Relaxed structures: Ga2NAs

The amount of O in Ga2NAs was varied, by putting it in place of one N atom (site 2 of 3) in cells of 36 and 24 atoms. In each cell the atoms and the lattice relaxed.

Ga2NAs (P3m1), relaxed in PBEsol (VASP):
{"group": "P3m1", "cell": {"a": 3.58, "c": 17.962}, "sites": [["As", "1a", 0, 0, 0.4642], ["As", "1a", 0, 0, 0.7989], ["As", "1b", "1/3", "2/3", 0.2705], ["Ga", "1a", 0, 0, 0.3302], ["Ga", "1a", 0, 0, 0.6616], ["Ga", "1a", 0, 0, 0.9973], ["Ga", "1b", "1/3", "2/3", 0.133], ["Ga", "1b", "1/3", "2/3", 0.5252], ["Ga", "1b", "1/3", "2/3", 0.8607], ["N", "1a", 0, 0, 0.1057], ["N", "1b", "1/3", "2/3", 0.6336], ["N", "1b", "1/3", "2/3", 0.9692]]}

Ga2NAs (P3m1), relaxed in r2SCAN (GPAW):
{"group": "P3m1", "cell": {"a": 3.605, "c": 17.952}, "sites": [["As", "1a", 0, 0, 0.4642], ["As", "1a", 0, 0, 0.7995], ["As", "1b", "1/3", "2/3", 0.2708], ["Ga", "1a", 0, 0, 0.3295], ["Ga", "1a", 0, 0, 0.6628], ["Ga", "1a", 0, 0, 0.997], ["Ga", "1b", "1/3", "2/3", 0.1333], ["Ga", "1b", "1/3", "2/3", 0.5243], ["Ga", "1b", "1/3", "2/3", 0.859], ["N", "1a", 0, 0, 0.1062], ["N", "1b", "1/3", "2/3", 0.6341], ["N", "1b", "1/3", "2/3", 0.9694]]}

O substituting for N (site 2 of 3) in Ga2NAs (P3m1), 11.1% O, relaxed in PBEsol (VASP):
36
Lattice="0.028 6.2249 0.0062 -5.433 -3.1367 -0.0123 0.0303 0.0175 17.9319" pbc="T T T"
N -5.399 1.024 1.896
N -1.783 1.035 1.902
N -3.58 4.141 1.868
Ga -3.6 -0.026 2.368
Ga -5.377 3.103 2.366
Ga -1.793 3.118 2.375
As -3.586 -0.094 4.844
As -5.292 3.152 4.835
As -1.845 3.164 4.85
Ga -5.4 1.029 5.801
Ga -1.78 1.032 5.807
Ga -3.58 4.14 6.145
As -1.803 1.009 8.203
As 0.002 4.157 8.209
As -3.603 4.127 8.622
Ga -3.62 0.139 9.419
Ga -1.66 3.018 9.425
Ga -0.09 6.155 9.474
N -3.62 0.466 11.295
N -1.377 2.855 11.301
O -0.668 5.822 11.25
Ga -3.449 4.216 11.607
Ga -1.896 1.091 11.901
Ga 0.026 4.035 11.907
As -5.37 1.041 14.347
As -3.535 4.167 14.26
As -1.754 1.052 14.353
Ga -3.556 -0.019 15.44
Ga -5.31 3.141 15.424
Ga -1.765 3.153 15.446
N -3.561 0.024 17.396
N -5.357 3.114 17.381
N -1.73 3.127 17.403
Ga -5.359 1.044 17.883
Ga -1.746 1.06 17.889
Ga -3.539 4.164 17.86

O substituting for N (site 2 of 3) in Ga2NAs (P3m1), 16.7% O, relaxed in PBEsol (VASP):
24
Lattice="3.6144 0 0 -1.8072 3.1301 0 0 0 35.7732" pbc="T T T"
N 1.807 1.043 1.881
Ga 0 0 2.354
As 0 0 4.831
Ga 1.807 1.043 5.887
As 1.807 1.043 8.32
Ga 0 0 9.369
O 0 0 11.312
Ga 1.807 1.043 11.809
As 1.807 1.043 14.319
Ga 0 0 15.419
N 0 0 17.372
Ga 1.807 1.043 17.852
N 1.807 1.043 19.793
Ga 0 0 20.269
As 0 0 22.74
Ga 1.807 1.043 23.787
As 1.807 1.043 26.198
Ga 0 0 27.274
N 0 0 29.221
Ga 1.807 1.043 29.718
As 1.807 1.043 32.183
Ga 0 0 33.268
N 0 0 35.219
Ga 1.807 1.043 35.711

O substituting for N (site 2 of 3) in Ga2NAs (P3m1), 16.7% O, relaxed in r2SCAN (GPAW):
24
Lattice="3.6419 0 0 -1.8209 3.154 0 0 0 35.6974" pbc="T T T"
N 1.821 1.051 1.904
Ga 0 0 2.373
As 0 0 4.847
Ga 1.821 1.051 5.862
As 1.821 1.051 8.32
Ga 0 0 9.334
O 0 0 11.297
Ga 1.821 1.051 11.8
As 1.821 1.051 14.284
Ga 0 0 15.334
N 0 0 17.317
Ga 1.821 1.051 17.792
N 1.821 1.051 19.748
Ga 0 0 20.217
As 0 0 22.689
Ga 1.821 1.051 23.717
As 1.821 1.051 26.142
Ga 0 0 27.199
N 0 0 29.172
Ga 1.821 1.051 29.682
As 1.821 1.051 32.133
Ga 0 0 33.177
N 0 0 35.161
Ga 1.821 1.051 35.644
